Relaxed structures: MoGe2

The outermost plane of Ge on both faces of a (001) film of MoGe2 was replaced by Al, Si or As. The film has 9 atoms in its cell. They relaxed, at the in-plane lattice that an earlier step gave it.

A (001) film of MoGe2, about 12 Å thick, relaxed in PBE:
9
Lattice="3.3364 0 0 0 3.3364 0 0 0 23.9668" pbc="T T F"
Ge 0 0 6.5
Mo 1.668 1.668 7.877
Ge 0 0 9.162
Ge 1.668 1.668 10.634
Mo 0 0 11.983
Ge 1.668 1.668 13.333
Ge 0 0 14.805
Mo 1.668 1.668 16.09
Ge 0 0 17.467

A (001) film of MoGe2, about 12 Å thick, with Al for the outermost Ge, relaxed in PBE:
9
Lattice="3.3364 0 0 0 3.3364 0 0 0 23.962" pbc="T T F"
Al 0 0 6.542
Mo 1.668 1.668 7.867
Ge 0 0 9.147
Ge 1.668 1.668 10.624
Mo 0 0 11.981
Ge 1.668 1.668 13.337
Ge 0 0 14.815
Mo 1.668 1.668 16.095
Al 0 0 17.42

A (001) film of MoGe2, about 12 Å thick, with Si for the outermost Ge, relaxed in PBE:
9
Lattice="3.3364 0 0 0 3.3364 0 0 0 23.962" pbc="T T F"
Si 0 0 6.674
Mo 1.668 1.668 7.825
Ge 0 0 9.201
Ge 1.668 1.668 10.632
Mo 0 0 11.981
Ge 1.668 1.668 13.33
Ge 0 0 14.761
Mo 1.668 1.668 16.137
Si 0 0 17.288

A (001) film of MoGe2, about 12 Å thick, with As for the outermost Ge, relaxed in PBE:
9
Lattice="3.3364 0 0 0 3.3364 0 0 0 23.962" pbc="T T F"
As 0 0 6.44
Mo 1.668 1.668 7.819
Ge 0 0 9.156
Ge 1.668 1.668 10.631
Mo 0 0 11.981
Ge 1.668 1.668 13.331
Ge 0 0 14.806
Mo 1.668 1.668 16.143
As 0 0 17.522
